Relaxed structures: Cd2HgS3

In Cd2HgS3, every S atom was replaced by Se or Te. Each began in the structure of Cd2HgS3, and the atoms and the lattice relaxed within its symmetry.

Cd2HgS3 (I-4m2), relaxed in vdW-DF-cx (SIESTA):
{"group": "I-4m2", "cell": {"a": 4.181, "c": 17.655}, "sites": [["Cd", "4e", 0, 0, 0.3326], ["Hg", "2a", 0, 0, 0], ["S", "2c", 0, 0.5, 0.25], ["S", "4f", 0, 0.5, 0.5851]]}

Cd2HgSe3 (I-4m2), relaxed in vdW-DF-cx (SIESTA):
{"group": "I-4m2", "cell": {"a": 4.374, "c": 18.485}, "sites": [["Cd", "4e", 0, 0, 0.3325], ["Hg", "2a", 0, 0, 0], ["Se", "2c", 0, 0.5, 0.25], ["Se", "4f", 0, 0.5, 0.5849]]}

Cd2HgTe3 (I-4m2), relaxed in vdW-DF-cx (SIESTA):
{"group": "I-4m2", "cell": {"a": 4.658, "c": 19.635}, "sites": [["Cd", "4e", 0, 0, 0.3327], ["Hg", "2a", 0, 0, 0], ["Te", "2c", 0, 0.5, 0.25], ["Te", "4f", 0, 0.5, 0.5843]]}

Cd2HgSe3 (I-4m2), held on the lattice of Cd2HgS3, relaxed in PBEsol (VASP):
{"group": "I-4m2", "cell": {"a": 4.144, "c": 17.498}, "sites": [["Cd", "4e", 0, 0, 0.3327], ["Hg", "2a", 0, 0, 0], ["Se", "2c", 0, 0.5, 0.25], ["Se", "4f", 0, 0.5, 0.5848]]}

Cd2HgSe3 (I-4m2), held on the lattice of Cd2HgS3, relaxed in vdW-DF-cx (SIESTA):
{"group": "I-4m2", "cell": {"a": 4.182, "c": 17.653}, "sites": [["Cd", "4e", 0, 0, 0.3323], ["Hg", "2a", 0, 0, 0], ["Se", "2c", 0, 0.5, 0.25], ["Se", "4f", 0, 0.5, 0.5854]]}
